Pb2SSeTe2 (C2)

This crystal was modelled from Sn2SSeTe2 (C2; itself made from SnS2 by substitution) by replacing Sn by Pb.

Method
PBEsol: plane-wave DFT (our DFT code), gave the structure
HSE06: hybrid DFT (VASP), at the PBEsol geometry

Computing times, on virtual CPUs of a shared Intel Xeon server
Method | k-points | One run
PBEsol (our DFT code) | 5×5×6 | 1.7 min on 1 CPU
r2SCAN (GPAW) | 5×5×6 | not given
HSE06 (VASP) | 3×3×3 | not given
One run is the wall time to compute the 6-atom cell from scratch, at fixed geometry with those k-points, plus any analysis of its bands, orbitals and charges, which differs between methods.

An atom moved by 0.8 Å as the cell relaxed, so its bonds may not be those that it was built with. The cell's proportions changed by 28% as it relaxed. A machine-learned potential finds that this structure, once disturbed, distorts and gains at least 104 meV per atom. Spin-orbit coupling is left out of the properties listed below, though the crystal holds Pb and Te. The formation energy's elemental references include the S8 molecule. A review of the runs doubts the band gap from HSE06 (VASP), as the k-points may have missed a band edge, or a crossing of bands.

Structure
Monoclinic, C2 (No. 5), with a = 12.811 Å, b = 5.721 Å, c = 5.760 Å, β = 114.4°
S 2a (0, 0.163, 0)
Se 2b (0, 0.603, 1/2)
Pb 4c (0.3561, 0.395, 0.073)
Te 4c (0.2898, 0.097, 0.559)

Stability
At 0 K, PBEsol finds it unstable, with imaginary vibration at the zone centre (down to 60i cm⁻¹).

Properties
Method | Band gap (eV) | Formation energy (eV/atom) | Volume per atom (Å³) | Highest TO phonon at Γ (cm⁻¹)
PBEsol | 0.00 | −0.068 | 32.05 | 265
HSE06 | 0.19 | n/a | n/a | n/a

It has no band gap in PBEsol. OptPBE-vdW in the program VASP has no result, as it relaxes the parent to another structure. The machine-learned potential PET-MAD-S 1.6 has no result, as it relaxes the parent to another structure.